Relaxed structures: NaLi2Bi3S6

Biaxial strain was applied to NaLi2Bi3S6 in the (010) plane. Positive strain is tensile. Indices refer to the conventional cell of the ordered crystal (C2/m). On the hexagonal axes of the simpler crystal in which Li and Na aren't told apart, (010) is of the type {11-20}. The atoms and the rest of the lattice relaxed, so that the only stress is the imposed one.

NaLi2Bi3S6 (C2/m), relaxed in PBEsol (VASP):
{"group": "C2/m", "cell": {"a": 6.87, "b": 11.879, "c": 6.795, "beta": 109.78}, "sites": [["Bi", "2a", 0, 0, 0], ["Bi", "4g", 0, 0.3342, 0], ["Li", "4h", 0, 0.1639, 0.5], ["Na", "2d", 0, 0.5, 0.5], ["S", "4i", 0.2372, 0, 0.7401], ["S", "8j", 0.2478, 0.1711, 0.2544]]}

NaLi2Bi3S6 (C2/m), relaxed in r2SCAN (our DFT code):
{"group": "C2/m", "cell": {"a": 6.928, "b": 11.981, "c": 6.871, "beta": 109.71}, "sites": [["Bi", "2a", 0, 0, 0], ["Bi", "4g", 0, 0.3333, 0], ["Li", "4h", 0, 0.1617, 0.5], ["Na", "2d", 0, 0.5, 0.5], ["S", "4i", 0.2391, 0, 0.7428], ["S", "8j", 0.2473, 0.1706, 0.2519]]}

NaLi2Bi3S6 (C2/m), relaxed in PBE+D4 (CP2K):
{"group": "C2/m", "cell": {"a": 6.913, "b": 11.956, "c": 6.779, "beta": 109.92}, "sites": [["Bi", "2a", 0, 0, 0], ["Bi", "4g", 0, 0.3341, 0], ["Li", "4h", 0, 0.1641, 0.5], ["Na", "2d", 0, 0.5, 0.5], ["S", "4i", 0.2353, 0, 0.7358], ["S", "8j", 0.2489, 0.1715, 0.2591]]}

NaLi2Bi3S6 (C2/m), -1.5% biaxial strain in the (010) plane, relaxed in PBE (our DFT code):
{"group": "C2/m", "cell": {"a": 6.86, "b": 12.15, "c": 6.803, "beta": 109.72}, "sites": [["Bi", "2a", 0, 0, 0], ["Bi", "4g", 0, 0.3335, 0], ["Li", "4h", 0, 0.1622, 0.5], ["Na", "2d", 0, 0.5, 0.5], ["S", "4i", 0.2394, 0, 0.7401], ["S", "8j", 0.2455, 0.171, 0.2555]]}

NaLi2Bi3S6 (C2/m), -1.5% biaxial strain in the (010) plane, relaxed in r2SCAN (our DFT code):
{"group": "C2/m", "cell": {"a": 6.824, "b": 12.087, "c": 6.768, "beta": 109.71}, "sites": [["Bi", "2a", 0, 0, 0], ["Bi", "4g", 0, 0.3334, 0], ["Li", "4h", 0, 0.163, 0.5], ["Na", "2d", 0, 0.5, 0.5], ["S", "4i", 0.2405, 0, 0.7407], ["S", "8j", 0.2459, 0.1706, 0.2554]]}

NaLi2Bi3S6 (C2/m), -1.5% biaxial strain in the (010) plane, relaxed in PBE+D4 (CP2K):
{"group": "C2/m", "cell": {"a": 6.81, "b": 12.062, "c": 6.677, "beta": 109.92}, "sites": [["Bi", "2a", 0, 0, 0], ["Bi", "4g", 0, 0.3341, 0], ["Li", "4h", 0, 0.1648, 0.5], ["Na", "2d", 0, 0.5, 0.5], ["S", "4i", 0.2363, 0, 0.7334], ["S", "8j", 0.2475, 0.1715, 0.2625]]}

NaLi2Bi3S6 (C2/m), +1.5% biaxial strain in the (010) plane, relaxed in PBE (our DFT code):
{"group": "C2/m", "cell": {"a": 7.069, "b": 11.946, "c": 7.01, "beta": 109.72}, "sites": [["Bi", "2a", 0, 0, 0], ["Bi", "4g", 0, 0.3331, 0], ["Li", "4h", 0, 0.158, 0.5], ["Na", "2d", 0, 0.5, 0.5], ["S", "4i", 0.2363, 0, 0.7442], ["S", "8j", 0.2482, 0.1709, 0.2481]]}

NaLi2Bi3S6 (C2/m), +1.5% biaxial strain in the (010) plane, relaxed in r2SCAN (our DFT code):
{"group": "C2/m", "cell": {"a": 7.032, "b": 11.886, "c": 6.974, "beta": 109.71}, "sites": [["Bi", "2a", 0, 0, 0], ["Bi", "4g", 0, 0.3332, 0], ["Li", "4h", 0, 0.1599, 0.5], ["Na", "2d", 0, 0.5, 0.5], ["S", "4i", 0.2376, 0, 0.7449], ["S", "8j", 0.2486, 0.1705, 0.2481]]}

NaLi2Bi3S6 (C2/m), +1.5% biaxial strain in the (010) plane, relaxed in PBE+D4 (CP2K):
{"group": "C2/m", "cell": {"a": 7.017, "b": 11.86, "c": 6.881, "beta": 109.92}, "sites": [["Bi", "2a", 0, 0, 0], ["Bi", "4g", 0, 0.334, 0], ["Li", "4h", 0, 0.163, 0.5], ["Na", "2d", 0, 0.5, 0.5], ["S", "4i", 0.2342, 0, 0.7383], ["S", "8j", 0.2498, 0.3286, 0.7445]]}

NaLi2Bi3S6 (C2/m), +3% biaxial strain in the (010) plane, relaxed in PBE (our DFT code):
{"group": "C2/m", "cell": {"a": 7.174, "b": 11.862, "c": 7.114, "beta": 109.72}, "sites": [["Bi", "2a", 0, 0, 0], ["Bi", "4g", 0, 0.3328, 0], ["Li", "4h", 0, 0.1546, 0.5], ["Na", "2d", 0, 0.5, 0.5], ["S", "4i", 0.2344, 0, 0.7459], ["S", "8j", 0.2491, 0.1708, 0.2439]]}

NaLi2Bi3S6 (C2/m), +3% biaxial strain in the (010) plane, relaxed in PBEsol (VASP):
{"group": "C2/m", "cell": {"a": 7.075, "b": 11.687, "c": 6.998, "beta": 109.78}, "sites": [["Bi", "2a", 0, 0, 0], ["Bi", "4g", 0, 0.334, 0], ["Li", "4h", 0, 0.161, 0.5], ["Na", "2d", 0, 0.5, 0.5], ["S", "4i", 0.2347, 0, 0.7453], ["S", "8j", 0.2496, 0.3291, 0.7531]]}

NaLi2Bi3S6 (C2/m), +3% biaxial strain in the (010) plane, relaxed in r2SCAN (our DFT code):
{"group": "C2/m", "cell": {"a": 7.136, "b": 11.801, "c": 7.077, "beta": 109.71}, "sites": [["Bi", "2a", 0, 0, 0], ["Bi", "4g", 0, 0.333, 0], ["Li", "4h", 0, 0.1574, 0.5], ["Na", "2d", 0, 0.5, 0.5], ["S", "4i", 0.236, 0, 0.747], ["S", "8j", 0.2496, 0.1704, 0.2442]]}

NaLi2Bi3S6 (C2/m), +3% biaxial strain in the (010) plane, relaxed in PBE+D4 (CP2K):
{"group": "C2/m", "cell": {"a": 7.121, "b": 11.774, "c": 6.982, "beta": 109.92}, "sites": [["Bi", "2a", 0, 0, 0], ["Bi", "4g", 0, 0.3339, 0], ["Li", "4h", 0, 0.1617, 0.5], ["Na", "2d", 0, 0.5, 0.5], ["S", "4i", 0.233, 0, 0.7408], ["S", "8j", 0.2487, 0.3286, 0.7483]]}

NaLi2Bi3S6 (C2/m), +3% biaxial strain in the (010) plane, other dimensions held, relaxed in PBE (our DFT code):
{"group": "C2/m", "cell": {"a": 7.174, "b": 12.042, "c": 7.114, "beta": 109.72}, "sites": [["Bi", "2a", 0, 0, 0], ["Bi", "4g", 0, 0.3319, 0], ["Li", "4h", 0, 0.1507, 0.5], ["Na", "2d", 0, 0.5, 0.5], ["S", "4i", 0.2362, 0, 0.7471], ["S", "8j", 0.2469, 0.1705, 0.2422]]}

NaLi2Bi3S6 (C2/m), +3% biaxial strain in the (010) plane, other dimensions held, relaxed in r2SCAN (our DFT code):
{"group": "C2/m", "cell": {"a": 7.136, "b": 11.981, "c": 7.077, "beta": 109.71}, "sites": [["Bi", "2a", 0, 0, 0], ["Bi", "4g", 0, 0.3323, 0], ["Li", "4h", 0, 0.1548, 0.5], ["Na", "2d", 0, 0.5, 0.5], ["S", "4i", 0.2379, 0, 0.7484], ["S", "8j", 0.2474, 0.1702, 0.2427]]}

NaLi2Bi3S6 (C2/m), +3% biaxial strain in the (010) plane, other dimensions held, relaxed in PBE+D4 (CP2K):
{"group": "C2/m", "cell": {"a": 7.121, "b": 11.956, "c": 6.982, "beta": 109.92}, "sites": [["Bi", "2a", 0, 0, 0], ["Bi", "4g", 0, 0.3335, 0], ["Li", "4h", 0, 0.161, 0.5], ["Na", "2d", 0, 0.5, 0.5], ["S", "4i", 0.2354, 0, 0.7428], ["S", "8j", 0.2494, 0.1711, 0.2505]]}
